Relaxed structures: Mn2Ta2O7

Biaxial strain was applied to Mn2Ta2O7 in the (001) plane. Positive strain is tensile. Indices refer to the conventional cell of the ordered crystal (Fd-3m). The atoms and the rest of the lattice relaxed, so that the only stress is the imposed one.

Mn2Ta2O7 (Fd-3m), spin-polarized, not the ground state, relaxed in PBE (VASP):
{"group": "Fd-3m", "origin": 2, "cell": {"a": 10.343}, "sites": [["Mn", "16d", 0, 0, 0.5], ["O", "8b", 0.125, 0.125, 0.625], ["O", "48f", 0.0721, 0.375, 0.375], ["Ta", "16c", 0, 0, 0]]}

Mn2Ta2O7 (Fd-3m), -0.8% biaxial strain in the (001) plane, spin-polarized, not the ground state, relaxed in PBE (VASP):
{"group": "I4_1/amd", "origin": 2, "cell": {"a": 7.255, "c": 10.399}, "sites": [["Mn", "8d", 0, 0, 0.5], ["O", "4b", 0, 0.25, 0.375], ["O", "8e", 0, 0.25, 0.0729], ["O", "16g", 0.1978, 0.0522, 0.875], ["Ta", "8c", 0, 0, 0]]}

Mn2Ta2O7 (Fd-3m), +0.8% biaxial strain in the (001) plane, spin-polarized, not the ground state, relaxed in PBE (VASP):
{"group": "I4_1/amd", "origin": 2, "cell": {"a": 7.372, "c": 10.288}, "sites": [["Mn", "8d", 0, 0, 0.5], ["O", "4b", 0, 0.25, 0.375], ["O", "8e", 0, 0.25, 0.0713], ["O", "16g", 0.1962, 0.0538, 0.875], ["Ta", "8c", 0, 0, 0]]}

Mn2Ta2O7 (Fd-3m), +1.6% biaxial strain in the (001) plane, spin-polarized, not the ground state, relaxed in PBE (VASP):
{"group": "I4_1/amd", "origin": 2, "cell": {"a": 7.431, "c": 10.234}, "sites": [["Mn", "8d", 0, 0, 0.5], ["O", "4b", 0, 0.25, 0.375], ["O", "8e", 0, 0.25, 0.0707], ["O", "16g", 0.1954, 0.0546, 0.875], ["Ta", "8c", 0, 0, 0]]}

Mn2Ta2O7 (Fd-3m), +1.6% biaxial strain in the (001) plane, other dimensions held, spin-polarized, not the ground state, relaxed in PBE (VASP):
{"group": "I4_1/amd", "origin": 2, "cell": {"a": 7.431, "c": 10.343}, "sites": [["Mn", "8d", 0, 0, 0.5], ["O", "4b", 0, 0.25, 0.375], ["O", "8e", 0, 0.25, 0.0699], ["O", "16g", 0.1946, 0.0554, 0.875], ["Ta", "8c", 0, 0, 0]]}
